Computed properties of Zr2Ni3Cu3 (R32)

Zr2Ni3Cu3 was derived from Ti2Ni3Cu3 (R32) by replacing Ti by Zr.

We optimised the atoms and lattice with plane-wave r2SCAN in VASP, keeping the symmetry. For comparison we relaxed it with the machine-learned potential MACE-MPA-0.

Computing times, on virtual CPUs of a shared Intel Xeon server
Method | k-points | One run
r2SCAN (VASP) | 9×9×9 | 3.8 min on 4 CPUs
TPSS (VASP) | 9×9×9 | 10 min on 2 CPUs
SCAN+rVV10 (VASP) | 9×9×9 | 5.8 min on 4 CPUs
MACE-MPA-0 | n/a | under 1 s on 1 CPU
One run is the wall time to compute the 8-atom cell from scratch, at fixed geometry with those k-points, plus any analysis of its bands, orbitals and charges, which differs between methods.

A machine-learned potential finds that this structure, once disturbed, distorts and gains at least 8 meV per atom. The properties listed below are for a state with no moment on Ni. The density of states is a broadened average over interpolated bands, and can be 20% or more from the value at the Fermi level itself.

Property | Method and value
Formation energy (eV/atom) | r2SCAN gives −0.292, MACE-MPA-0 gives −0.280
Volume per atom (Å³) | r2SCAN gives 13.66, MACE-MPA-0 gives 14.16
Bulk modulus (GPa) | MACE-MPA-0 gives 147
Density of states at E_F (states/eV per atom) | r2SCAN gives 0.42

It has no band gap in r2SCAN, and the states at the Fermi level are mainly Ni d and Zr d.

At 0 K, MACE-MPA-0 finds it unstable, with imaginary vibration in a supercell of 64 atoms (down to 36i cm⁻¹).

data_Zr2Ni3Cu3
_symmetry_space_group_name_H-M 'R32'
_symmetry_Int_Tables_number 155
_cell_length_a 7.121
_cell_length_b 7.121
_cell_length_c 7.465
_cell_angle_alpha 90
_cell_angle_beta 90
_cell_angle_gamma 120
loop_
_atom_site_label
_atom_site_fract_x
_atom_site_fract_y
_atom_site_fract_z
Zr1 0 0 0.2236
Ni1 0 0.3044 0
Cu1 0 0.7429 0.5